Relaxed structures from a DFT study of F on P's site in GaP (F-43m); neutral, F relaxed off the site, like an interstitial beside a vacancy

They can include metastable forms, forms that only their symmetry keeps from distorting, and reference structures, such as a clean host or a free molecule. Many lattices were held, and may come from another functional.

A supercell with the defect (1 F, 32 Ga and 31 P atoms), relaxed in r2SCAN:
64
Lattice="0 10.9335 0 -10.9335 0 0 0 0 10.9335" pbc="T T T"
Ga -2.715 2.735 0.017
Ga -8.565 2.803 0.362
P -1.345 4.126 1.341
P -6.791 9.51 1.332
F -9.568 0.244 1.365
P -4.101 1.373 1.365
P -6.857 4.126 1.388
P -9.568 6.822 1.365
P -4.101 6.804 1.365
P -1.411 9.51 1.397
Ga -10.573 2.803 2.37
Ga -2.692 0.054 2.742
Ga -5.489 2.735 2.715
Ga -2.729 5.437 2.737
Ga -5.417 8.197 2.746
Ga -0.012 8.151 2.743
Ga -8.158 5.518 2.777
Ga -8.181 10.713 2.753
P -1.194 1.455 3.925
P -6.902 1.347 4.03
P -9.544 4.126 4.076
P -4.104 4.075 4.096
P -1.384 6.812 4.115
P -6.795 6.873 4.137
P -9.6 9.51 4.142
P -4.073 9.605 4.095
Ga -0.012 0.054 5.422
Ga -8.22 2.735 5.445
Ga -2.666 2.708 5.396
Ga -5.482 0.01 5.453
Ga -5.456 5.449 5.479
Ga -0.006 5.437 5.46
Ga -8.188 8.197 5.518
Ga -2.738 8.212 5.468
P -9.567 1.373 6.831
P -4.101 1.385 6.831
P -6.836 4.075 6.829
P -1.366 4.075 6.834
P -9.568 6.804 6.831
P -4.101 6.839 6.831
P -1.364 9.605 6.804
P -6.837 9.605 6.859
Ga -0.016 8.197 8.148
Ga -2.722 0.01 8.212
Ga -8.192 0.054 8.243
Ga -10.917 2.735 8.22
Ga -8.198 5.437 8.205
Ga -2.748 5.449 8.186
Ga -5.467 8.212 8.197
Ga -5.538 2.708 8.269
P -6.817 6.812 9.548
P -1.406 6.873 9.526
P -9.535 9.51 9.521
P -1.3 1.347 9.633
P -9.591 4.126 9.587
P -4.098 4.075 9.566
P -4.128 9.605 9.568
P -7.008 1.455 9.738
Ga -5.512 0.054 10.923
Ga -5.475 5.437 10.929
Ga -0.046 5.518 10.888
Ga -8.192 8.151 10.923
Ga -2.787 8.197 10.919
Ga -0.023 10.713 10.912

A supercell with the defect (1 F, 108 Ga and 107 P atoms), relaxed in r2SCAN:
216
Lattice="0 16.4002 0 -16.4002 0 0 0 0 16.4002" pbc="T T T"
Ga -5.462 0.009 0.003
Ga -8.209 2.733 0.004
Ga -2.705 2.744 0.021
Ga -10.951 5.468 0.005
Ga -5.46 5.455 -0.001
Ga -13.67 8.204 0.002
Ga -8.199 8.186 0
Ga -8.214 13.689 0
Ga -14.038 2.811 0.371
P -1.34 4.135 1.345
P -12.263 14.964 1.336
F -15.036 0.245 1.369
P -9.583 1.369 1.367
P -4.084 1.369 1.365
P -12.327 4.136 1.387
P -6.834 4.095 1.366
P -15.034 6.843 1.366
P -9.57 6.83 1.371
P -4.097 6.83 1.361
P -12.292 9.566 1.367
P -6.834 9.556 1.366
P -1.376 9.566 1.366
P -15.034 12.273 1.366
P -9.55 12.287 1.362
P -4.118 12.286 1.371
P -6.834 15.044 1.366
P -1.405 14.963 1.396
Ga -16.026 2.813 2.358
Ga -8.205 0.009 2.73
Ga -2.682 0.043 2.74
Ga -10.963 2.744 2.711
Ga -5.458 2.733 2.728
Ga -8.208 5.456 2.733
Ga -2.716 5.468 2.728
Ga -16.398 8.204 2.73
Ga -10.913 8.217 2.738
Ga -5.469 8.186 2.732
Ga -13.66 10.92 2.741
Ga -8.179 10.936 2.737
Ga -2.747 10.92 2.736
Ga -10.906 13.632 2.745
Ga -0.011 13.609 2.744
Ga -5.455 13.688 2.733
Ga -13.652 16.174 2.749
Ga -13.63 5.527 2.77
P -1.17 1.446 3.902
P -12.383 1.35 4.017
P -6.831 1.369 4.096
P -15.013 4.135 4.073
P -9.584 4.089 4.097
P -4.078 4.093 4.085
P -6.832 6.816 4.101
P -1.366 6.842 4.099
P -12.273 6.88 4.127
P -15.034 9.566 4.108
P -9.546 9.576 4.108
P -4.111 9.558 4.104
P -12.292 12.285 4.109
P -6.823 12.318 4.101
P -1.383 12.274 4.116
P -15.064 14.963 4.138
P -9.569 15.036 4.096
P -4.073 15.06 4.089
Ga -10.975 0.001 5.426
Ga -0.008 0.043 5.415
Ga -13.688 2.744 5.437
Ga -2.624 2.718 5.356
Ga -16.396 5.468 5.449
Ga -5.449 0.011 5.461
Ga -8.206 2.73 5.46
Ga -5.455 5.449 5.462
Ga -10.931 5.469 5.47
Ga -13.662 8.218 5.487
Ga -8.191 8.191 5.47
Ga -2.737 8.196 5.469
Ga -10.92 10.929 5.48
Ga -5.467 10.939 5.468
Ga -0.004 10.92 5.479
Ga -13.656 13.632 5.495
Ga -8.195 13.679 5.471
Ga -2.733 13.678 5.466
P -15.033 1.369 6.817
P -9.592 1.361 6.808
P -4.044 1.387 6.777
P -12.303 4.089 6.817
P -6.832 4.09 6.829
P -1.352 4.093 6.811
P -15.029 6.83 6.83
P -9.561 6.828 6.84
P -4.1 6.824 6.833
P -6.831 9.567 6.834
P -1.371 9.558 6.843
P -9.561 12.31 6.84
P -4.1 12.308 6.832
P -12.304 15.036 6.831
P -6.825 15.048 6.831
P -1.357 15.06 6.805
P -12.293 9.576 6.855
P -15.039 12.286 6.85
Ga -13.671 0.009 8.195
Ga -8.207 0.007 8.193
Ga -2.728 0.011 8.182
Ga -16.395 2.733 8.191
Ga -10.94 2.73 8.194
Ga -5.443 2.725 8.176
Ga -2.73 5.449 8.187
Ga -13.667 5.455 8.193
Ga -8.196 5.457 8.204
Ga -10.93 8.192 8.21
Ga -5.466 8.196 8.198
Ga 0 8.186 8.201
Ga -13.663 10.937 8.221
Ga -8.198 10.934 8.202
Ga -2.735 10.939 8.199
Ga -10.929 13.678 8.205
Ga -5.467 13.674 8.2
Ga -0.001 13.688 8.187
P -12.304 1.369 9.569
P -6.833 1.373 9.566
P -1.363 1.369 9.563
P -15.034 4.095 9.566
P -9.571 4.09 9.568
P -4.096 4.09 9.565
P -12.299 6.816 9.568
P -6.834 6.83 9.567
P -1.368 6.816 9.565
P -15.034 9.556 9.566
P -9.566 9.568 9.57
P -4.102 9.567 9.563
P -12.299 12.318 9.579
P -6.834 12.306 9.566
P -1.368 12.318 9.555
P -15.034 15.044 9.566
P -9.569 15.048 9.575
P -4.098 15.048 9.558
Ga -16.397 0.009 10.938
Ga -5.46 0.007 10.94
Ga -13.672 2.733 10.942
Ga -2.727 2.73 10.939
Ga -10.938 5.449 10.945
Ga -5.472 5.457 10.929
Ga 0 5.456 10.94
Ga -13.668 8.186 10.931
Ga -8.202 8.196 10.935
Ga -2.737 8.191 10.923
Ga -10.933 10.938 10.934
Ga -5.47 10.934 10.931
Ga -0.005 10.936 10.912
Ga -13.668 13.689 10.946
Ga -8.2 13.674 10.933
Ga -2.739 13.679 10.928
Ga -10.939 0.011 10.95
Ga -8.224 2.725 10.956
P -15.035 1.369 12.315
P -4.076 1.361 12.324
P -12.315 4.093 12.322
P -6.835 4.09 12.304
P -1.364 4.089 12.316
P -15.038 6.83 12.303
P -9.567 6.824 12.3
P -4.107 6.828 12.293
P -12.297 9.557 12.29
P -6.837 9.568 12.299
P -1.375 9.576 12.279
P -15.029 12.287 12.283
P -9.568 12.308 12.301
P -4.107 12.31 12.293
P -6.842 15.048 12.302
P -1.363 15.036 12.302
P -12.311 15.06 12.328
P -9.622 1.386 12.355
Ga -0.006 8.217 13.645
Ga -0.012 13.632 13.639
Ga -13.66 0.043 13.717
Ga -8.218 0.011 13.672
Ga -2.693 0.001 13.707
Ga -16.379 2.744 13.696
Ga -5.461 2.73 13.673
Ga -8.213 5.449 13.671
Ga -13.672 5.468 13.683
Ga -2.737 5.469 13.663
Ga -10.931 8.196 13.664
Ga -5.477 8.192 13.663
Ga -13.664 10.92 13.654
Ga -8.202 10.939 13.665
Ga -2.748 10.929 13.653
Ga -10.935 13.678 13.667
Ga -5.473 13.679 13.662
Ga -11.043 2.717 13.775
P -6.837 1.369 15.037
P -9.59 4.093 15.047
P -4.084 4.089 15.036
P -12.302 6.842 15.034
P -6.835 6.816 15.032
P -1.395 6.88 15.006
P -15.034 9.566 15.025
P -9.557 9.557 15.029
P -4.122 9.576 15.025
P -12.285 12.274 15.017
P -6.846 12.318 15.032
P -1.376 12.285 15.024
P -15.004 14.964 14.996
P -4.098 15.036 15.037
P -9.595 15.06 15.043
P -1.284 1.35 15.115
P -15.055 4.136 15.06
P -12.496 1.443 15.229
Ga -10.984 0.043 16.393
Ga -0.037 5.527 16.362
Ga -2.755 8.217 16.394
Ga -10.921 10.92 16.397
Ga -5.489 10.937 16.396
Ga -0.008 10.92 16.392
Ga -13.657 13.609 16.389
Ga -2.763 13.632 16.389
Ga -0.016 16.174 16.384

A supercell with the defect (1 F, 32 Ga and 31 P atoms), relaxed in HSE06 with r2SCAN's correction to the forces for the k-mesh:
64
Lattice="0 10.9251 0 -10.9251 0 0 0 0 10.9251" pbc="T T T"
Ga -2.713 2.731 0.017
Ga -8.559 2.812 0.362
P -1.346 4.123 1.339
P -6.785 9.501 1.33
F -9.561 0.244 1.365
P -4.098 1.37 1.364
P -6.85 4.123 1.388
P -9.56 6.815 1.364
P -4.098 6.799 1.364
P -1.411 9.501 1.398
Ga -10.564 2.811 2.367
Ga -2.688 0.055 2.741
Ga -5.485 2.731 2.713
Ga -2.728 5.433 2.734
Ga -0.012 8.143 2.741
Ga -5.412 8.19 2.744
Ga -8.151 5.513 2.775
Ga -8.174 10.701 2.753
P -1.192 1.458 3.92
P -6.896 1.343 4.028
P -9.536 4.123 4.074
P -4.101 4.07 4.094
P -1.384 6.805 4.112
P -6.79 6.868 4.134
P -9.594 9.501 4.14
P -4.07 9.597 4.092
Ga -5.477 0.01 5.45
Ga -0.013 0.055 5.417
Ga -8.213 2.731 5.441
Ga -2.663 2.705 5.392
Ga -5.451 5.445 5.474
Ga -0.006 5.433 5.457
Ga -8.182 8.19 5.514
Ga -2.735 8.206 5.464
P -9.56 1.37 6.827
P -4.098 1.385 6.827
P -6.83 4.071 6.823
P -1.365 4.07 6.829
P -9.56 6.799 6.826
P -4.098 6.833 6.826
P -1.364 9.598 6.798
P -6.832 9.597 6.855
Ga -0.016 8.191 8.141
Ga -2.721 0.011 8.205
Ga -8.184 0.055 8.238
Ga -10.909 2.731 8.213
Ga -8.191 5.434 8.197
Ga -2.745 5.445 8.179
Ga -5.462 8.206 8.191
Ga -5.535 2.706 8.263
P -6.812 6.806 9.54
P -1.406 6.869 9.518
P -9.526 9.501 9.513
P -1.3 1.343 9.625
P -9.584 4.124 9.578
P -4.095 4.071 9.559
P -4.126 9.598 9.561
P -7.004 1.459 9.733
Ga -5.51 0.055 10.913
Ga -5.469 5.434 10.92
Ga -0.047 5.513 10.879
Ga -8.185 8.143 10.914
Ga -2.785 8.19 10.91
Ga -0.024 10.702 10.902

A supercell with the defect (1 F, 32 Ga and 31 P atoms), relaxed in PBEsol with r2SCAN's correction to the forces for the k-mesh:
64
Lattice="0 10.9486 0 -10.9486 0 0 0 0 10.9486" pbc="T T T"
Ga -2.719 2.738 0.018
Ga -8.582 2.788 0.368
P -1.342 4.124 1.348
P -6.798 9.523 1.329
F -9.576 0.287 1.362
P -4.106 1.373 1.367
P -6.871 4.124 1.387
P -9.581 6.825 1.367
P -4.107 6.81 1.367
P -1.415 9.523 1.405
Ga -10.577 2.789 2.363
Ga -5.497 2.737 2.718
Ga -2.733 5.441 2.742
Ga -0.012 8.159 2.746
Ga -2.691 0.06 2.751
Ga -8.169 5.522 2.782
Ga -5.423 8.21 2.75
Ga -8.191 10.73 2.759
P -1.188 1.475 3.922
P -6.909 1.348 4.038
P -9.562 4.124 4.077
P -4.111 4.079 4.103
P -1.388 6.82 4.122
P -6.805 6.885 4.143
P -9.619 9.523 4.15
P -4.077 9.621 4.1
Ga -0.017 0.06 5.426
Ga -2.668 2.711 5.403
Ga -5.489 0.012 5.46
Ga -8.232 2.738 5.453
Ga -0.008 5.441 5.467
Ga -5.464 5.457 5.487
Ga -8.201 8.21 5.528
Ga -2.742 8.225 5.476
P -9.581 1.373 6.841
P -4.106 1.39 6.841
P -6.845 4.079 6.838
P -1.368 4.079 6.846
P -9.581 6.81 6.841
P -4.107 6.849 6.841
P -1.366 9.621 6.811
P -6.846 9.621 6.87
Ga -2.726 0.012 8.223
Ga -10.932 2.737 8.232
Ga -8.209 5.441 8.218
Ga -2.753 5.457 8.199
Ga -5.474 8.224 8.209
Ga -0.016 8.21 8.157
Ga -8.2 0.059 8.257
Ga -5.548 2.709 8.282
P -1.409 6.885 9.539
P -9.543 9.523 9.532
P -1.304 1.349 9.644
P -9.601 4.124 9.606
P -4.103 4.079 9.579
P -6.826 6.82 9.56
P -4.136 9.621 9.581
P -7.024 1.469 9.758
Ga -5.522 0.059 10.935
Ga -5.484 5.441 10.943
Ga -0.048 5.522 10.903
Ga -8.204 8.159 10.939
Ga -2.793 8.21 10.935
Ga -0.024 10.731 10.926
